Relaxed structures: Hf5Ru4Co

Films of Hf5Ru4Co were cut with (110) or (101) faces. Each has the bulk's composition, and bare surfaces. Indices refer to the conventional cell of the ordered crystal (P4/mmm). On the cubic axes of the simpler crystal in which Co and Ru aren't told apart, (110) is of the type {110} and (101) is of the type {510}. The in-plane lattice was held at the bulk's, and all atoms relaxed.

Hf5Ru4Co (P4/mmm), relaxed in r2SCAN+rVV10:
{"group": "P4/mmm", "cell": {"a": 3.213, "c": 15.889}, "sites": [["Co", "1d", 0.5, 0.5, 0.5], ["Hf", "1a", 0, 0, 0], ["Hf", "2g", 0, 0, 0.2025], ["Hf", "2g", 0, 0, 0.4046], ["Ru", "2h", 0.5, 0.5, 0.1015], ["Ru", "2h", 0.5, 0.5, 0.3043]]}

The (110) surface of Hf5Ru4Co (P4/mmm), 9.1 Å film, relaxed in r2SCAN:
40
Lattice="15.9409 0 0 0 4.5588 0 0 0 19.7893" pbc="T T F"
Hf 0 2.279 6.456
Hf 3.217 2.279 6.461
Hf 6.412 2.279 6.495
Hf 9.529 2.279 6.495
Hf 12.724 2.279 6.461
Ru 1.609 0 6.62
Ru 4.844 0 6.642
Ru 11.096 0 6.642
Ru 14.332 0 6.62
Co 7.97 0 6.765
Hf 0 0 8.732
Hf 3.214 0 8.731
Hf 12.727 0 8.731
Ru 1.614 2.279 8.745
Ru 4.849 2.279 8.75
Co 7.97 2.279 8.713
Ru 11.092 2.279 8.75
Ru 14.327 2.279 8.745
Hf 6.43 0 8.751
Hf 9.511 0 8.751
Ru 1.614 0 11.044
Ru 4.849 0 11.039
Ru 11.092 0 11.039
Ru 14.327 0 11.044
Hf 6.43 2.279 11.038
Hf 9.511 2.279 11.038
Co 7.97 0 11.076
Hf 0 2.279 11.057
Hf 3.214 2.279 11.059
Hf 12.727 2.279 11.059
Co 7.97 2.279 13.024
Ru 4.844 2.279 13.147
Ru 11.096 2.279 13.147
Ru 1.609 2.279 13.169
Ru 14.332 2.279 13.169
Hf 0 0 13.333
Hf 3.217 0 13.328
Hf 6.412 0 13.294
Hf 9.529 0 13.294
Hf 12.724 0 13.328

The (110) surface of Hf5Ru4Co (P4/mmm), 9.1 Å film, relaxed in PBEsol:
40
Lattice="15.8521 0 0 0 4.526 0 0 0 19.7893" pbc="T T F"
Hf 0 2.263 6.473
Hf 3.196 2.263 6.478
Hf 6.371 2.263 6.518
Hf 9.481 2.263 6.518
Hf 12.656 2.263 6.478
Ru 1.599 0 6.639
Ru 14.253 0 6.639
Ru 4.816 0 6.662
Ru 11.036 0 6.662
Co 7.926 0 6.776
Hf 0 0 8.74
Hf 3.195 0 8.74
Hf 12.657 0 8.74
Ru 1.604 2.263 8.75
Co 7.926 2.263 8.71
Ru 14.248 2.263 8.75
Hf 6.397 0 8.76
Hf 9.455 0 8.76
Ru 4.82 2.263 8.755
Ru 11.032 2.263 8.755
Ru 1.604 0 11.04
Ru 4.82 0 11.034
Ru 11.032 0 11.034
Ru 14.248 0 11.04
Hf 0 2.263 11.049
Hf 3.195 2.263 11.05
Hf 6.397 2.263 11.029
Hf 9.455 2.263 11.029
Hf 12.657 2.263 11.05
Co 7.926 0 11.079
Co 7.926 2.263 13.014
Ru 4.816 2.263 13.127
Ru 11.036 2.263 13.127
Ru 1.599 2.263 13.15
Ru 14.253 2.263 13.15
Hf 0 0 13.316
Hf 3.196 0 13.311
Hf 6.371 0 13.271
Hf 9.481 0 13.271
Hf 12.656 0 13.311

The (110) surface of Hf5Ru4Co (P4/mmm), 9.1 Å film, relaxed in r2SCAN+rVV10:
40
Lattice="15.8891 0 0 0 4.544 0 0 0 19.7893" pbc="T T F"
Hf 0 2.272 6.46
Hf 3.207 2.272 6.465
Hf 6.392 2.272 6.499
Hf 9.497 2.272 6.499
Hf 12.683 2.272 6.465
Ru 1.604 0 6.627
Ru 4.829 0 6.649
Ru 11.06 0 6.649
Ru 14.285 0 6.627
Co 7.945 0 6.772
Hf 0 0 8.737
Hf 3.204 0 8.735
Hf 12.685 0 8.735
Ru 1.608 2.272 8.749
Co 7.945 2.272 8.719
Ru 14.281 2.272 8.749
Hf 6.41 0 8.756
Hf 9.479 0 8.756
Ru 4.833 2.272 8.754
Ru 11.056 2.272 8.754
Ru 1.608 0 11.04
Ru 4.833 0 11.035
Ru 11.056 0 11.035
Ru 14.281 0 11.04
Hf 6.41 2.272 11.033
Hf 9.479 2.272 11.033
Co 7.945 0 11.071
Hf 0 2.272 11.053
Hf 3.204 2.272 11.054
Hf 12.685 2.272 11.054
Co 7.945 2.272 13.018
Ru 4.829 2.272 13.141
Ru 11.06 2.272 13.141
Ru 1.604 2.272 13.163
Ru 14.285 2.272 13.163
Hf 0 0 13.33
Hf 3.207 0 13.324
Hf 6.392 0 13.291
Hf 9.497 0 13.291
Hf 12.683 0 13.324

The (101) surface of Hf5Ru4Co (P4/mmm), 9.4 Å film, relaxed in r2SCAN:
30
Lattice="16.2636 0 0 0 3.2235 0 0 0 21.8132" pbc="T T F"
Ru 1.03 1.612 6.638
Hf 8.976 0 6.795
Ru 4.412 1.612 7.227
Hf 12.265 0 7.365
Hf 15.564 0 7.632
Hf 2.506 0 8.139
Co 7.731 1.612 8.099
Ru 10.536 1.612 8.503
Hf 5.702 0 8.748
Ru 13.626 1.612 9.01
Ru 0.541 1.612 9.565
Hf 8.653 0 9.914
Ru 3.758 1.612 10.132
Hf 11.819 0 10.486
Hf 14.99 0 10.907
Co 6.858 1.612 10.907
Hf 1.897 0 11.327
Ru 9.957 1.612 11.681
Hf 5.063 0 11.899
Ru 13.175 1.612 12.248
Ru 0.09 1.612 12.803
Hf 8.014 0 13.065
Ru 3.18 1.612 13.31
Hf 11.209 0 13.674
Co 5.984 1.612 13.714
Hf 14.415 0 14.181
Hf 1.451 0 14.448
Ru 9.304 1.612 14.586
Hf 4.739 0 15.018
Ru 12.686 1.612 15.175

The (101) surface of Hf5Ru4Co (P4/mmm), 9.4 Å film, relaxed in PBEsol:
30
Lattice="16.1719 0 0 0 3.2004 0 0 0 21.8132" pbc="T T F"
Ru 1.02 1.6 6.672
Hf 8.926 0 6.819
Ru 4.384 1.6 7.258
Hf 12.196 0 7.382
Hf 15.463 0 7.65
Co 7.686 1.6 8.123
Hf 2.486 0 8.159
Ru 10.473 1.6 8.519
Hf 5.675 0 8.765
Ru 13.549 1.6 9.024
Ru 0.532 1.6 9.57
Hf 8.608 0 9.929
Ru 3.733 1.6 10.133
Hf 11.756 0 10.49
Hf 14.905 0 10.907
Co 6.819 1.6 10.907
Hf 1.883 0 11.324
Ru 9.906 1.6 11.68
Hf 5.03 0 11.884
Ru 13.106 1.6 12.243
Ru 0.089 1.6 12.789
Hf 7.964 0 13.048
Ru 3.165 1.6 13.294
Hf 11.152 0 13.654
Co 5.953 1.6 13.69
Hf 14.347 0 14.164
Hf 1.442 0 14.431
Ru 9.254 1.6 14.555
Hf 4.713 0 14.994
Ru 12.619 1.6 15.141

The (101) surface of Hf5Ru4Co (P4/mmm), 9.4 Å film, relaxed in r2SCAN+rVV10:
30
Lattice="16.2107 0 0 0 3.2131 0 0 0 21.8132" pbc="T T F"
Ru 1.035 1.607 6.649
Hf 8.944 0 6.795
Ru 4.405 1.607 7.236
Hf 12.226 0 7.364
Hf 15.512 0 7.639
Co 7.701 1.607 8.103
Hf 2.501 0 8.153
Ru 10.5 1.607 8.508
Hf 5.685 0 8.764
Ru 13.583 1.607 9.015
Ru 0.541 1.607 9.569
Hf 8.625 0 9.911
Ru 3.747 1.607 10.137
Hf 11.781 0 10.482
Hf 14.941 0 10.907
Co 6.836 1.607 10.907
Hf 1.89 0 11.331
Ru 9.924 1.607 11.676
Hf 5.046 0 11.902
Ru 13.13 1.607 12.244
Ru 0.088 1.607 12.798
Hf 7.986 0 13.05
Ru 3.171 1.607 13.305
Hf 11.17 0 13.661
Co 5.97 1.607 13.71
Hf 14.37 0 14.174
Hf 1.446 0 14.449
Ru 9.267 1.607 14.577
Hf 4.727 0 15.018
Ru 12.636 1.607 15.164
